Relaxed structures: CoP

Films of CoP with (001) faces were cut to different thicknesses. Each has the bulk's composition, and bare surfaces. The in-plane lattice was held at the bulk's, and all atoms relaxed.

The (001) surface of CoP (Pnma), 5.5 Å film, relaxed in PBEsol (VASP):
8
Lattice="5.0015 0 0 0 3.232 0 0 0 17.5675" pbc="T T F"
P 4.015 2.424 6.524
Co 2.6 0.808 7.381
Co 4.973 0.808 7.681
P 1.42 2.424 8.203
P 3.581 0.808 9.365
Co 0.029 2.424 9.886
Co 2.402 2.424 10.187
P 0.986 0.808 11.043

The (001) surface of CoP (Pnma), 8.2 Å film, relaxed in PBEsol (VASP):
12
Lattice="5.0015 0 0 0 3.232 0 0 0 20.303" pbc="T T F"
P 4.067 2.424 6.508
Co 2.566 0.808 7.279
Co 4.978 0.808 7.716
P 1.476 2.424 8.234
P 3.471 0.808 9.249
Co 0.007 2.424 9.886
Co 2.507 2.424 10.417
P 0.97 0.808 11.054
P 3.977 2.424 12.069
Co 2.478 0.808 12.587
Co 0.065 0.808 13.024
P 1.567 2.424 13.795

The (001) surface of CoP (Pnma), 10.9 Å film, relaxed in PBEsol (VASP):
16
Lattice="5.0015 0 0 0 3.232 0 0 0 23.0386" pbc="T T F"
P 4.046 2.424 6.502
Co 2.552 0.808 7.277
Co 4.962 0.808 7.724
P 1.451 2.424 8.209
P 3.445 0.808 9.24
Co 4.992 2.424 9.878
Co 2.497 2.424 10.442
P 0.962 0.808 11.055
P 4.04 2.424 11.984
Co 2.505 0.808 12.596
Co 0.009 0.808 13.16
P 1.556 2.424 13.799
P 3.55 0.808 14.83
Co 0.04 2.424 15.315
Co 2.449 2.424 15.762
P 0.955 0.808 16.537

The (001) surface of CoP (Pnma), 13.7 Å film, relaxed in PBEsol (VASP):
20
Lattice="5.0015 0 0 0 3.232 0 0 0 25.7741" pbc="T T F"
P 4.059 2.424 6.497
Co 2.559 0.808 7.28
Co 4.969 0.808 7.725
P 1.456 2.424 8.201
P 3.453 0.808 9.24
Co 0.005 2.424 9.875
Co 2.508 2.424 10.455
P 0.977 0.808 11.046
P 4.063 2.424 11.967
Co 2.52 0.808 12.603
Co 0.019 0.808 13.172
P 1.563 2.424 13.807
P 3.477 0.808 14.728
Co 0.008 2.424 15.319
Co 2.506 2.424 15.9
P 0.952 0.808 16.535
P 3.957 2.424 17.574
Co 2.468 0.808 18.049
Co 0.058 0.808 18.494
P 1.558 2.424 19.277
